Relaxed structures from a DFT study of K on Si's site in SiO2 (P3221)

They can include metastable forms and reference structures, such as a clean host or a free molecule. Learned potentials proposed many of the starting structures, and made any amorphous part.

A periodic cell (1 K, 48 O and 23 Si atoms, charge -2, net moment 1 μB), relaxed in DD-RSH-CAM:
72
Lattice="-4.9196 -8.521 0 -9.8392 0 0 0 0 -10.8317" pbc="T T T"
Si -13.399 -6.281 -10.789
Si -6.124 -1.889 -10.712
O -9.552 -2.126 -10.4
O -11.906 -5.967 -10.338
O -6.981 -5.938 -10.161
O -4.673 -1.601 -10.126
O -2.248 -2.464 -9.794
O -9.397 -6.633 -9.747
O -4.536 -6.566 -9.553
O -7.159 -2.443 -9.604
Si -10.928 -6.738 -9.282
Si -8.669 -2.578 -9.167
O -11.38 -8.185 -9.126
Si -3.615 -2.078 -9.046
Si -5.983 -6.293 -8.926
O -9.115 -3.963 -8.534
O -6.491 -7.65 -8.265
O -4.142 -3.352 -8.274
O -10.927 -5.745 -7.964
O -3.348 -0.91 -8.023
O -5.989 -5.053 -7.922
O -9.119 -1.623 -7.926
Si -9.999 -4.619 -7.344
Si -2.342 -0.008 -7.187
K -12.628 -8.316 -7.144
Si -5.106 -3.954 -7.142
O -10.833 -3.489 -6.578
O -6.055 -2.821 -6.539
O -4.558 -6.996 -6.367
O -8.964 -5.196 -6.289
O -1.485 -0.977 -6.269
O -8.121 -7.623 -6.225
O -4.19 -4.509 -5.96
Si -10.886 -2.294 -5.51
Si -3.945 -6.008 -5.381
Si -8.523 -6.387 -5.338
O -6.471 -0.432 -5.282
Si -6.027 -1.88 -5.192
O -12.212 -6.102 -4.933
O -9.441 -2.038 -4.887
O -4.493 -1.984 -4.726
O -7.268 -5.902 -4.483
O -9.71 -6.795 -4.381
O -2.061 -2.651 -4.313
O -6.987 -2.664 -4.117
O -4.662 -6.13 -3.938
Si -11.173 -6.528 -3.8
Si -8.457 -2.284 -3.649
Si -3.467 -2.329 -3.603
Si -6.138 -6.243 -3.416
O -6.405 -7.716 -2.859
O -9.042 -3.532 -2.864
O -11.645 -7.683 -2.827
O -10.932 -5.299 -2.778
O -4.067 -3.518 -2.729
O -8.508 -1.027 -2.656
O -3.273 -1.068 -2.63
O -6.172 -5.165 -2.244
Si -10.011 -4.348 -1.921
Si -12.548 -8.503 -1.829
Si -2.403 -0.003 -1.847
Si -5.051 -4.184 -1.663
O -11.042 -3.366 -1.185
O -8.224 -7.481 -1.065
O -13.474 -7.515 -0.978
O -9.034 -5.051 -0.867
O -5.899 -3.118 -0.876
O -1.499 -0.787 -0.798
O -6.683 -0.75 -0.817
O -4.097 -4.974 -0.677
Si -11.042 -2.191 -0.125
Si -8.381 -6.257 -0.046

A periodic cell (1 K, 48 O and 23 Si atoms, charge -3), relaxed in DD-RSH-CAM:
72
Lattice="-4.9196 -8.521 0 -9.8392 0 0 0 0 -10.8317" pbc="T T T"
Si -13.38 -6.254 -10.791
Si -6.22 -1.941 -10.637
O -9.559 -2.342 -10.478
O -11.899 -5.918 -10.325
O -6.981 -5.889 -10.123
O -4.76 -1.658 -10.061
O -2.327 -2.551 -9.923
O -9.411 -6.626 -9.748
O -4.531 -6.488 -9.563
O -7.257 -2.414 -9.529
Si -10.937 -6.704 -9.252
O -11.398 -8.146 -9.125
Si -8.815 -2.519 -9.051
Si -3.606 -2.108 -9.076
Si -5.961 -6.233 -8.901
O -9.097 -4.041 -8.543
O -6.456 -7.582 -8.237
O -4.062 -3.341 -8.197
O -3.244 -0.904 -8.132
O -9.407 -1.583 -8.01
O -10.931 -5.74 -7.927
O -5.957 -4.997 -7.891
Si -9.989 -4.595 -7.339
Si -7.23 -8.52 -7.225
K -7.835 -0.017 -7.222
Si -5.067 -3.921 -7.093
O -4.453 -6.923 -6.47
O -10.875 -3.514 -6.546
O -6.008 -2.771 -6.511
O -8.172 -7.615 -6.326
O -8.991 -5.18 -6.23
O -1.542 -0.931 -6.202
O -4.186 -4.476 -5.882
Si -10.883 -2.278 -5.536
Si -8.528 -6.421 -5.367
Si -3.884 -6.005 -5.401
O -6.478 -0.365 -5.315
Si -6.016 -1.807 -5.185
O -12.169 -6.107 -4.913
O -9.45 -2.022 -4.88
O -4.49 -1.884 -4.689
O -7.242 -5.987 -4.526
O -9.673 -6.877 -4.376
O -2.061 -2.622 -4.314
O -6.98 -2.594 -4.114
O -4.639 -6.214 -3.983
Si -11.136 -6.59 -3.807
Si -8.463 -2.263 -3.65
Si -3.452 -2.281 -3.592
Si -6.109 -6.266 -3.444
O -9.004 -3.54 -2.877
O -11.618 -7.72 -2.806
O -6.364 -7.706 -2.809
O -10.867 -5.355 -2.805
O -4.095 -3.45 -2.716
O -8.531 -1.01 -2.645
O -3.245 -1.036 -2.602
O -6.152 -5.134 -2.326
Si -9.988 -4.365 -1.951
Si -7.62 -0.001 -1.804
Si -2.356 -0.001 -1.8
Si -5.068 -4.158 -1.666
O -11.08 -3.39 -1.302
O -13.445 -7.509 -0.961
O -8.16 -7.485 -0.996
O -9.016 -5.073 -0.899
O -5.952 -3.174 -0.81
O -6.702 -0.807 -0.801
O -1.445 -0.82 -0.792
O -4.084 -4.982 -0.739
Si -11.034 -2.268 -0.173
Si -8.372 -6.235 -0.013

A periodic cell (1 K, 48 O and 23 Si atoms, charge -1, net moment 2 μB), relaxed in DD-RSH-CAM:
72
Lattice="-4.9196 -8.521 0 -9.8392 0 0 0 0 -10.8317" pbc="T T T"
Si -3.64 -6.116 -10.807
Si -10.865 -2.05 -10.621
O -12.038 -5.797 -10.251
O -7.177 -6.026 -10.183
O -7.399 -2.711 -10.059
O -4.951 -1.747 -9.988
O -9.651 -6.733 -9.857
O -2.413 -2.357 -9.907
O -4.691 -6.486 -9.643
O -9.713 -1.751 -9.566
Si -11.132 -6.686 -9.209
Si -3.728 -2.095 -9.056
O -11.779 -8.042 -8.996
Si -6.14 -6.23 -9.024
Si -8.487 -2.643 -8.864
O -9.207 -4.086 -8.682
O -4.002 -3.394 -8.166
O -6.54 -7.505 -8.143
O -6.055 -4.973 -8.058
O -3.446 -0.854 -8.102
K -13.84 -8.395 -7.871
O -10.979 -5.741 -7.88
O -8.005 -2.129 -7.503
Si -9.984 -4.606 -7.391
Si -7.399 -8.496 -7.228
Si -4.918 -4.259 -7.198
O -10.777 -3.44 -6.619
O -4.054 -5.424 -6.497
O -1.411 -0.894 -6.479
O -6.137 -0.741 -6.403
O -8.96 -5.207 -6.315
O -8.255 -7.702 -6.161
O -5.555 -3.373 -6.062
Si -11.058 -2.238 -5.626
O -13.264 -7.866 -5.509
Si -6.075 -2.021 -5.402
Si -8.527 -6.367 -5.344
Si -13.42 -6.259 -5.235
O -2.57 -2.536 -4.827
O -12.02 -5.763 -4.717
O -7.18 -5.954 -4.605
O -9.919 -1.95 -4.56
O -7.364 -2.337 -4.547
O -4.918 -1.548 -4.377
O -9.629 -6.641 -4.231
O -4.688 -6.353 -4.12
Si -3.647 -2.221 -3.696
Si -11.001 -6.2 -3.563
Si -8.622 -2.054 -3.644
Si -6.134 -6.303 -3.468
O -4.077 -3.599 -3.009
O -6.468 -7.702 -2.802
O -8.446 -0.729 -2.775
O -11.538 -7.415 -2.706
O -10.829 -4.895 -2.678
O -8.801 -3.287 -2.654
O -3.054 -1.252 -2.582
O -6.089 -5.157 -2.383
Si -12.517 -8.305 -1.811
Si -9.745 -4.184 -1.751
Si -5.032 -4.103 -1.826
Si -2.29 -0.13 -1.759
O -5.833 -2.883 -1.253
O -8.874 -5.32 -1.097
O -13.5 -7.312 -1.04
O -8.243 -7.802 -0.906
O -1.236 -0.796 -0.771
O -6.757 -0.629 -0.776
O -4.162 -4.791 -0.694
O -10.489 -3.305 -0.681
Si -8.526 -6.469 -0.073
Si -6.266 -1.946 -0.03

A periodic cell (1 K, 48 O and 23 Si atoms, charge +3), relaxed in DD-RSH-CAM:
72
Lattice="-4.9196 -8.521 0 -9.8392 0 0 0 0 -10.8317" pbc="T T T"
Si -8.458 -6.235 -10.74
O -9.625 -2.163 -10.411
O -7.145 -2.88 -10.179
O -12.12 -6.063 -10.133
Si -8.635 -3.315 -9.978
O -4.797 -1.751 -10.03
O -7.171 -5.86 -9.904
O -9.626 -6.716 -9.824
O -4.749 -6.678 -9.813
O -2.312 -2.485 -9.771
Si -11.026 -6.544 -9.099
Si -3.68 -2.218 -8.998
Si -6.035 -6.449 -8.927
O -11.214 -8.085 -8.591
O -9.02 -3.904 -8.577
O -6.534 -7.827 -8.315
O -4.1 -3.571 -8.275
O -12.415 -8.413 -8.01
O -10.934 -5.506 -7.902
O -3.485 -1.089 -7.899
O -5.686 -5.506 -7.681
O -7.303 -1.042 -7.409
Si -9.94 -4.385 -7.344
Si -2.55 -0.012 -7.227
Si -4.944 -4.216 -7.106
O -10.78 -3.195 -6.694
O -6.001 -3.198 -6.497
O -8.34 -7.472 -6.442
O -8.995 -4.973 -6.215
O -1.545 -0.72 -6.188
K -14.035 -7.894 -6.053
O -6.776 -0.732 -6.149
O -3.967 -4.616 -5.878
Si -11.006 -2.127 -5.543
Si -8.582 -6.282 -5.423
Si -6.199 -2.083 -5.4
O -9.677 -1.875 -4.7
O -4.832 -1.708 -4.663
O -7.234 -5.962 -4.622
O -2.345 -2.553 -4.532
O -9.726 -6.703 -4.394
Si -3.685 -5.062 -4.398
O -7.217 -2.557 -4.285
O -12.054 -5.544 -4.161
O -4.702 -6.236 -4.033
Si -3.644 -2.143 -3.731
Si -8.611 -2.272 -3.58
Si -6.218 -6.309 -3.47
Si -10.949 -6.469 -3.43
O -4.082 -3.796 -3.26
O -11.579 -7.848 -2.976
O -6.509 -7.762 -2.905
O -9.064 -3.591 -2.798
O -3.404 -1.093 -2.568
O -8.486 -1.087 -2.533
O -6.193 -5.176 -2.334
O -10.482 -5.669 -2.116
Si -5.02 -4.224 -1.853
Si -12.485 -8.515 -1.832
Si -7.434 -8.475 -1.82
Si -9.964 -4.251 -1.689
O -5.564 -2.832 -1.406
O -13.398 -7.398 -1.174
O -11.135 -3.303 -1.207
O -8.234 -7.26 -1.101
O -4.058 -4.915 -0.821
O -6.662 -0.65 -0.693
O -1.652 -0.719 -0.733
O -8.953 -4.607 -0.336
Si -3.659 -6.278 -0.057
Si -1.304 -2.128 -0.097
Si -6.048 -1.99 -0.121

A periodic cell (1 K, 48 O and 23 Si atoms, charge +1), relaxed in DD-RSH-CAM:
72
Lattice="-4.9196 -8.521 0 -9.8392 0 0 0 0 -10.8317" pbc="T T T"
Si -10.579 -2.078 -10.476
O -4.45 -1.909 -10.283
O -7.511 -5.923 -10.125
O -12.338 -6.011 -10.003
O -9.906 -6.862 -9.908
O -5.013 -6.671 -9.937
O -6.886 -2.504 -9.715
O -1.972 -2.362 -9.502
O -9.296 -1.651 -9.483
Si -6.351 -6.295 -9.147
Si -11.14 -6.359 -9.03
Si -3.491 -2.206 -9.04
Si -8.017 -2.383 -8.632
O -6.8 -7.554 -8.26
O -3.956 -3.515 -8.257
O -5.993 -5.108 -8.179
O -8.699 -3.729 -8.175
O -11.779 -7.548 -8.056
O -10.775 -5.191 -8.042
O -3.577 -0.99 -8.008
K -14.258 -8.294 -7.782
Si -4.881 -4.388 -7.309
Si -7.627 -8.453 -7.216
Si -9.814 -4.268 -7.177
O -7.282 -1.785 -7.25
O -11.471 -7.488 -6.699
O -3.986 -5.493 -6.565
O -10.667 -3.097 -6.521
O -8.614 -7.598 -6.322
O -1.559 -0.642 -6.334
O -5.687 -3.559 -6.236
O -12.636 -7.737 -6.008
O -9.045 -5.061 -6.048
Si -6.47 -2.241 -5.818
Si -1.362 -2.007 -5.489
Si -13.322 -6.366 -5.338
Si -8.649 -6.386 -5.279
O -2.795 -2.382 -4.923
O -5.281 -1.557 -4.855
O -7.672 -2.47 -4.813
O -7.183 -6.297 -4.686
O -12.163 -5.7 -4.519
O -4.685 -6.882 -4.44
O -10.116 -1.783 -4.342
O -9.714 -6.572 -4.12
Si -4.017 -2.084 -3.927
Si -8.699 -2.1 -3.656
Si -6.062 -6.655 -3.622
Si -11.068 -6.103 -3.42
O -4.377 -3.462 -3.189
O -6.432 -7.943 -2.767
O -8.178 -0.848 -2.83
O -3.416 -1.143 -2.74
O -5.939 -5.421 -2.64
O -10.953 -4.753 -2.574
O -8.818 -3.327 -2.649
O -11.506 -7.342 -2.537
Si -5.025 -4.299 -1.996
Si -12.327 -8.465 -1.778
Si -2.393 -0.322 -1.777
Si -9.727 -4.222 -1.703
O -9.021 -5.564 -1.245
O -5.892 -3.311 -1.107
O -4.005 -5.077 -1.024
O -13.391 -7.693 -0.873
O -8.208 -7.959 -0.787
O -1.336 -1.111 -0.811
O -6.44 -0.802 -0.834
O -10.138 -3.41 -0.397
Si -8.694 -6.608 -0.107
Si -3.775 -6.337 -0.075
Si -5.911 -2.104 -0.078

A periodic cell (48 O and 24 Si atoms), relaxed in HSE06:
72
Lattice="-4.9196 -8.521 0 -9.8392 0 0 0 0 -10.8317" pbc="T T T"
Si -8.559 -6.252 -10.825
Si -3.64 -6.272 -10.828
Si -6.096 -2 -10.821
Si -1.196 -2.02 -10.828
O -12.032 -6.03 -10.171
O -7.112 -5.996 -10.171
O -9.568 -1.808 -10.204
O -4.633 -1.767 -10.192
O -9.563 -6.78 -9.68
O -4.66 -6.766 -9.68
O -2.184 -2.516 -9.655
O -7.098 -2.455 -9.645
Si -11.01 -6.52 -9.026
Si -6.108 -6.521 -9.023
Si -3.643 -2.269 -9.022
Si -8.565 -2.245 -9.022
O -11.525 -7.889 -8.357
O -6.646 -7.901 -8.395
O -4.176 -3.646 -8.381
O -9.043 -3.62 -8.339
O -10.922 -5.386 -7.888
O -3.575 -1.153 -7.859
O -8.53 -1.089 -7.896
O -6.014 -5.426 -7.843
Si -12.483 -8.516 -7.222
Si -9.993 -4.265 -7.205
Si -5.092 -4.269 -7.21
Si -2.635 -0.013 -7.225
O -13.397 -7.37 -6.561
O -8.494 -7.409 -6.56
O -10.947 -3.149 -6.554
O -6.038 -3.143 -6.56
O -9.064 -4.903 -6.053
O -4.143 -4.871 -6.051
O -6.647 -0.651 -6.071
O -1.682 -0.636 -6.083
Si -8.552 -6.284 -5.406
Si -3.627 -6.25 -5.404
Si -6.115 -2.016 -5.41
Si -1.183 -2.012 -5.413
O -7.095 -6.06 -4.767
O -12.011 -6.012 -4.763
O -9.572 -1.777 -4.76
O -4.662 -1.753 -4.77
O -2.203 -2.485 -4.258
O -9.558 -6.767 -4.243
O -4.628 -6.746 -4.242
O -7.112 -2.507 -4.242
Si -11.013 -6.523 -3.603
Si -6.084 -6.522 -3.6
Si -8.567 -2.265 -3.597
Si -3.654 -2.239 -3.61
O -11.545 -7.906 -2.976
O -6.574 -7.903 -2.934
O -9.082 -3.641 -2.94
O -4.174 -3.608 -2.946
O -6.033 -5.385 -2.46
O -3.57 -1.106 -2.464
O -10.942 -5.416 -2.434
O -8.496 -1.138 -2.447
Si -7.542 -8.512 -1.797
Si -10.025 -4.263 -1.789
Si -5.097 -4.259 -1.796
Si -7.548 -0.006 -1.808
O -13.398 -7.394 -1.151
O -8.462 -7.354 -1.165
O -10.982 -3.13 -1.166
O -6.042 -3.145 -1.122
O -4.15 -4.898 -0.658
O -6.6 -0.631 -0.664
O -9.103 -4.87 -0.613
O -1.719 -0.636 -0.625

A periodic cell (48 O and 24 Si atoms), relaxed in DD-RSH-CAM:
72
Lattice="-4.9196 -8.521 0 -9.8392 0 0 0 0 -10.8317" pbc="T T T"
Si -1.201 -2.044 -10.831
O -4.697 -1.802 -10.164
O -12.145 -6.045 -10.093
O -7.202 -6 -10.09
O -9.626 -1.805 -10.147
O -4.76 -6.796 -9.765
O -9.67 -6.732 -9.782
O -7.16 -2.468 -9.715
O -2.242 -2.478 -9.705
Si -11.045 -6.484 -9.031
Si -6.134 -6.507 -9.023
Si -8.573 -2.223 -9.028
Si -3.663 -2.237 -9.033
O -11.487 -7.832 -8.31
O -6.64 -7.847 -8.335
O -9.039 -3.556 -8.299
O -4.153 -3.577 -8.332
O -5.947 -5.393 -7.899
O -10.881 -5.333 -7.945
O -8.449 -1.057 -7.95
O -3.569 -1.089 -7.933
Si -12.428 -8.519 -7.226
Si -9.97 -4.252 -7.214
Si -5.048 -4.276 -7.216
Si -2.642 -0.006 -7.229
O -13.34 -7.426 -6.516
O -8.482 -7.433 -6.533
O -10.899 -3.169 -6.512
O -5.986 -3.207 -6.503
O -9.065 -4.95 -6.107
O -4.103 -4.939 -6.12
O -6.604 -0.717 -6.132
O -1.727 -0.695 -6.123
Si -8.584 -6.299 -5.418
Si -3.633 -6.286 -5.412
Si -6.136 -2.055 -5.413
Si -1.22 -2.026 -5.416
O -7.163 -6.07 -4.742
O -12.073 -6.03 -4.707
O -4.739 -1.798 -4.699
O -9.659 -1.74 -4.714
O -9.621 -6.744 -4.294
O -4.7 -6.734 -4.317
O -7.208 -2.499 -4.323
O -2.271 -2.494 -4.314
Si -11.032 -6.51 -3.602
Si -6.11 -6.502 -3.628
Si -8.609 -2.23 -3.621
Si -3.669 -2.232 -3.602
O -11.524 -7.867 -2.933
O -6.576 -7.848 -2.919
O -9.125 -3.576 -2.948
O -4.142 -3.571 -2.887
O -10.904 -5.396 -2.468
O -6.002 -5.349 -2.533
O -8.452 -1.115 -2.495
O -3.524 -1.076 -2.514
Si -9.998 -4.267 -1.808
Si -5.076 -4.278 -1.809
Si -7.516 -0.022 -1.815
Si -2.587 0 -1.813
O -13.343 -7.45 -1.107
O -8.402 -7.408 -1.114
O -10.931 -3.194 -1.096
O -6.008 -3.202 -1.098
O -4.165 -4.98 -0.71
O -9.038 -4.922 -0.72
O -6.581 -0.705 -0.721
O -1.682 -0.701 -0.705
Si -8.578 -6.269 -0.013
Si -3.681 -6.319 -0.002
Si -6.113 -2.046 -0.009

A periodic cell (1 K, 48 O and 23 Si atoms, charge +3, net moment 2 μB), relaxed in HSE06:
72
Lattice="-4.9196 -8.521 0 -9.8392 0 0 0 0 -10.8317" pbc="T T T"
Si -1.129 -1.948 -10.717
O -7.345 -5.827 -10.235
O -7.13 -2.916 -10.099
O -4.706 -1.891 -10.1
O -12.228 -5.991 -10.015
O -9.53 -1.843 -9.945
O -4.897 -6.463 -9.789
O -9.741 -6.801 -9.722
O -2.185 -2.515 -9.646
Si -8.39 -2.708 -9.167
Si -6.344 -6.233 -9.085
Si -11.077 -6.361 -9
Si -3.625 -2.272 -8.969
O -9.031 -3.995 -8.477
O -6.817 -7.595 -8.343
O -4.018 -3.628 -8.189
K -14.329 -8.49 -8.112
O -11.729 -7.799 -8.124
O -6.189 -5.096 -7.957
O -7.768 -1.894 -7.854
O -3.57 -1.071 -7.897
O -10.979 -5.412 -7.732
Si -7.633 -8.434 -7.209
Si -4.91 -4.498 -7.2
Si -9.928 -4.314 -7.169
O -11.567 -7.684 -6.815
O -10.733 -3.02 -6.661
O -4.013 -5.75 -6.637
O -8.641 -7.466 -6.423
O -12.674 -8.018 -6.167
O -1.562 -0.548 -6.224
O -9.029 -4.901 -5.982
O -5.428 -3.675 -5.921
Si -10.861 -1.904 -5.505
Si -13.308 -6.526 -5.362
Si -8.562 -6.291 -5.315
O -7.034 -6.195 -4.818
O -9.419 -1.662 -4.83
O -11.982 -5.953 -4.733
Si -5.537 -2.728 -4.674
O -4.544 -1.449 -4.684
O -4.583 -6.986 -4.335
O -2.057 -2.382 -4.347
O -7 -2.494 -4.176
O -9.523 -6.641 -4.071
Si -6.03 -6.64 -3.651
Si -8.496 -2.195 -3.606
Si -3.422 -2.007 -3.634
Si -11.001 -6.394 -3.495
O -4.396 -3.435 -3.418
O -9.063 -3.563 -2.981
O -6.522 -7.926 -2.841
O -11.518 -7.747 -2.812
O -5.884 -5.384 -2.647
O -11.108 -5.149 -2.493
O -8.42 -1.072 -2.464
O -3.323 -1.249 -2.25
Si -5.019 -4.216 -2.004
Si -10.069 -4.11 -1.844
Si -12.452 -8.481 -1.72
Si -7.427 -8.498 -1.631
O -5.835 -2.988 -1.426
O -10.879 -2.897 -1.175
O -8.508 -7.415 -1.141
O -13.449 -7.413 -1.036
O -3.989 -4.807 -0.926
O -9.294 -4.892 -0.678
O -6.628 -0.636 -0.556
O -1.592 -0.481 -0.4
Si -8.737 -6.251 -0.057
Si -3.745 -6.159 -0.052
Si -6.049 -2.073 -0.116

A periodic cell (1 K, 48 O and 23 Si atoms, charge +2, net moment 1 μB), relaxed in HSE06:
72
Lattice="-4.9196 -8.521 0 -9.8392 0 0 0 0 -10.8317" pbc="T T T"
Si -1.138 -1.91 -10.722
O -7.396 -5.819 -10.187
O -7.181 -2.867 -10.095
O -4.737 -1.867 -10.09
O -12.23 -6.035 -9.998
O -9.558 -1.789 -9.924
O -4.925 -6.45 -9.833
O -9.78 -6.828 -9.685
O -2.217 -2.486 -9.682
Si -6.347 -6.238 -9.086
Si -8.437 -2.687 -9.149
Si -3.644 -2.258 -8.975
Si -11.152 -6.515 -8.907
O -9.102 -3.995 -8.52
O -6.778 -7.619 -8.351
O -11.722 -7.905 -8.152
O -4.035 -3.619 -8.212
K -14.237 -8.419 -8.061
O -6.177 -5.107 -7.952
O -3.551 -1.073 -7.892
O -7.887 -1.977 -7.758
O -11.019 -5.457 -7.718
Si -7.598 -8.445 -7.212
Si -4.888 -4.509 -7.204
Si -9.978 -4.353 -7.2
O -11.462 -7.933 -6.734
O -3.99 -5.745 -6.671
O -10.785 -3.068 -6.658
O -8.576 -7.469 -6.411
O -1.53 -0.571 -6.234
O -12.694 -8.059 -6.073
O -9.016 -4.901 -6.036
O -5.405 -3.662 -5.934
Si -10.854 -1.936 -5.518
Si -13.247 -6.6 -5.441
Si -8.549 -6.271 -5.332
O -7.03 -6.136 -4.81
O -9.415 -1.737 -4.838
O -12.006 -5.897 -4.735
Si -5.521 -2.719 -4.688
O -4.536 -1.434 -4.691
O -4.576 -6.964 -4.394
O -2.052 -2.364 -4.339
O -6.976 -2.519 -4.162
O -9.523 -6.599 -4.093
Si -5.992 -6.617 -3.686
Si -8.472 -2.203 -3.613
Si -3.417 -1.982 -3.634
Si -11.01 -6.345 -3.533
O -4.391 -3.402 -3.401
O -6.532 -7.886 -2.862
O -9.013 -3.553 -2.924
O -11.499 -7.698 -2.817
O -5.843 -5.383 -2.651
O -11.095 -5.106 -2.515
O -8.406 -1.031 -2.519
O -3.329 -1.206 -2.26
Si -4.994 -4.215 -1.995
Si -12.445 -8.449 -1.755
Si -10.058 -4.097 -1.823
Si -7.432 -8.449 -1.644
O -5.83 -3.014 -1.389
O -10.861 -2.867 -1.174
O -13.455 -7.401 -1.06
O -8.513 -7.384 -1.121
O -3.95 -4.798 -0.925
O -9.332 -4.893 -0.64
O -6.626 -0.634 -0.608
O -1.592 -0.448 -0.422
Si -6.076 -2.06 -0.109
Si -8.793 -6.255 0
Si -3.723 -6.161 -0.047

A periodic cell (1 K, 48 O and 23 Si atoms, charge +1), relaxed in HSE06:
72
Lattice="-4.9196 -8.521 0 -9.8392 0 0 0 0 -10.8317" pbc="T T T"
Si -3.737 -6.4 -10.777
Si -8.626 -6.381 -10.704
Si -10.771 -1.89 -10.588
O -4.617 -2.171 -10.4
O -4.989 -6.854 -9.859
O -9.856 -6.966 -9.783
O -12.321 -6.055 -9.835
O -7.134 -2.785 -9.79
O -7.454 -5.871 -9.716
O -9.427 -1.529 -9.688
O -2.101 -2.259 -9.542
Si -3.65 -2.321 -9.123
Si -6.241 -6.516 -8.913
Si -11.025 -6.227 -8.925
Si -8.172 -2.115 -8.799
O -10.392 -4.81 -8.489
O -3.983 -3.715 -8.38
O -6.784 -7.895 -8.25
O -3.885 -1.111 -8.067
O -7.173 -1.022 -7.965
O -5.734 -5.571 -7.715
O -8.774 -2.99 -7.618
O -11.432 -6.972 -7.462
Si -2.915 -0.124 -7.261
Si -4.91 -4.287 -7.198
Si -9.816 -4.128 -7.156
O -12.772 -6.598 -7.098
K -9.479 -0.059 -7.02
O -5.947 -3.184 -6.692
O -7.178 -0.959 -6.524
O -8.749 -7.624 -6.435
O -11.052 -3.435 -6.397
O -1.935 -0.918 -6.245
O -9.016 -5.073 -6.147
O -4.042 -4.675 -5.889
Si -6.277 -2.063 -5.615
Si -13.162 -6.068 -5.546
Si -8.554 -6.408 -5.387
Si -1.419 -2.195 -5.401
O -6.991 -6.342 -5.001
O -4.467 -6.993 -4.8
O -4.949 -1.597 -4.777
O -11.852 -5.97 -4.677
O -9.838 -1.789 -4.748
O -7.331 -2.525 -4.498
O -2.493 -2.554 -4.302
O -9.418 -6.618 -4.041
Si -5.848 -6.711 -3.926
Si -8.685 -2.216 -3.687
Si -3.859 -2.042 -3.627
Si -10.907 -6.415 -3.449
O -6.317 -7.949 -3.008
O -5.643 -5.489 -2.927
O -9.092 -3.542 -2.882
O -11.411 -7.796 -2.813
O -4.307 -3.316 -2.794
O -8.46 -0.995 -2.674
O -3.486 -0.876 -2.579
O -10.99 -5.234 -2.356
Si -5.048 -4.41 -1.918
Si -7.28 -8.515 -1.821
Si -7.446 -0.096 -1.811
Si -9.919 -4.23 -1.683
O -6.22 -3.638 -1.137
O -13.243 -7.628 -0.913
O -8.109 -7.453 -0.942
O -6.539 -1.018 -0.861
O -4.083 -5.102 -0.828
O -8.998 -5.082 -0.707
O -10.592 -3.136 -0.741
O -1.389 -0.698 -0.733
Si -6.112 -2.383 -0.14

A periodic cell (1 K, 48 O and 23 Si atoms, net moment 1 μB), relaxed in HSE06:
72
Lattice="-4.9196 -8.521 0 -9.8392 0 0 0 0 -10.8317" pbc="T T T"
Si -3.705 -6.213 -10.816
Si -6.035 -2.005 -10.829
Si -10.687 -2.088 -10.618
O -7.525 -5.834 -10.106
O -4.64 -1.752 -10.066
O -5.027 -6.493 -9.94
O -9.851 -6.912 -9.84
O -7.098 -2.689 -9.833
O -12.352 -6.328 -9.71
O -2.107 -2.489 -9.694
O -9.464 -1.625 -9.612
Si -6.379 -6.272 -9.109
Si -3.547 -2.279 -9.011
Si -11.066 -6.753 -8.809
Si -8.294 -2.503 -8.774
O -9.064 -3.896 -8.458
O -6.745 -7.703 -8.436
O -3.971 -3.715 -8.398
O -11.421 -8.232 -8.083
K -14.033 -8.181 -7.985
O -6.126 -5.203 -7.95
O -3.452 -1.158 -7.85
O -10.829 -5.635 -7.685
O -7.75 -1.852 -7.42
Si -4.977 -4.287 -7.263
Si -7.474 -8.509 -7.226
Si -9.901 -4.407 -7.178
O -6.103 -0.075 -6.733
O -5.682 -3.064 -6.564
O -10.781 -3.223 -6.539
O -8.336 -7.486 -6.35
O -4.143 -5.302 -6.306
O -1.361 -0.648 -6.346
Si -6.505 -1.721 -6.091
O -8.892 -4.938 -6.049
O -13.226 -7.869 -5.677
Si -1.341 -2.053 -5.498
Si -8.425 -6.269 -5.293
Si -13.383 -6.304 -5.199
O -2.82 -2.336 -4.965
O -7.634 -2.131 -4.964
O -11.916 -5.849 -4.777
O -5.278 -1.399 -4.79
O -6.973 -5.999 -4.654
O -10.144 -1.872 -4.286
O -9.469 -6.6 -4.117
O -4.534 -6.535 -3.962
Si -4.068 -2.06 -3.958
Si -8.627 -2.06 -3.733
Si -10.92 -6.186 -3.551
Si -6.049 -6.451 -3.416
O -4.357 -3.531 -3.255
O -6.569 -7.849 -2.843
O -10.903 -4.776 -2.757
O -8.644 -3.418 -2.823
O -3.468 -1.181 -2.7
O -8.255 -0.856 -2.724
O -11.396 -7.412 -2.632
O -5.99 -5.365 -2.235
Si -9.67 -4.22 -1.87
Si -4.936 -4.186 -1.892
Si -12.362 -8.377 -1.782
Si -2.461 -0.273 -1.822
O -9.048 -5.569 -1.268
O -5.786 -3.045 -1.177
O -13.422 -7.435 -1.013
O -1.348 -1.023 -0.895
O -8.259 -7.951 -0.768
O -3.838 -4.825 -0.832
O -10.169 -3.358 -0.618
O -6.59 -0.637 -0.646
Si -8.698 -6.574 -0.085
